Relaxed structures: Cd2AsCl

Biaxial strain was applied to Cd2AsCl in the (0001) plane. Positive strain is tensile. Indices refer to the conventional cell of the ordered crystal (P3m1). The atoms and the rest of the lattice relaxed, so that the only stress is the imposed one.

Cd2AsCl (P3m1), -1% biaxial strain in the (0001) plane, relaxed in PBE (ABINIT):
{"group": "P3m1", "cell": {"a": 4.459, "c": 7.144}, "sites": [["As", "1b", "1/3", "2/3", 0.8997], ["Cd", "1a", 0, 0, 0.9365], ["Cd", "1b", "1/3", "2/3", 0.5403], ["Cl", "1a", 0, 0, 0.3774]]}

Cd2AsCl (P3m1), +1% biaxial strain in the (0001) plane, relaxed in PBE (ABINIT):
{"group": "P3m1", "cell": {"a": 4.549, "c": 7.003}, "sites": [["As", "1b", "1/3", "2/3", 0.9043], ["Cd", "1a", 0, 0, 0.9349], ["Cd", "1b", "1/3", "2/3", 0.5374], ["Cl", "1a", 0, 0, 0.3774]]}

Cd2AsCl (P3m1), +2% biaxial strain in the (0001) plane, relaxed in PBE (ABINIT):
{"group": "P3m1", "cell": {"a": 4.594, "c": 6.931}, "sites": [["As", "1b", "1/3", "2/3", 0.9063], ["Cd", "1a", 0, 0, 0.9341], ["Cd", "1b", "1/3", "2/3", 0.5354], ["Cl", "1a", 0, 0, 0.3783]]}

Cd2AsCl (P3m1), +2% biaxial strain in the (0001) plane, other dimensions held, relaxed in PBE (ABINIT) (doubtful):
{"group": "P3m1", "cell": {"a": 4.594, "c": 7.071}, "sites": [["As", "1b", "1/3", "2/3", 0.903], ["Cd", "1a", 0, 0, 0.9291], ["Cd", "1b", "1/3", "2/3", 0.5382], ["Cl", "1a", 0, 0, 0.3837]]}
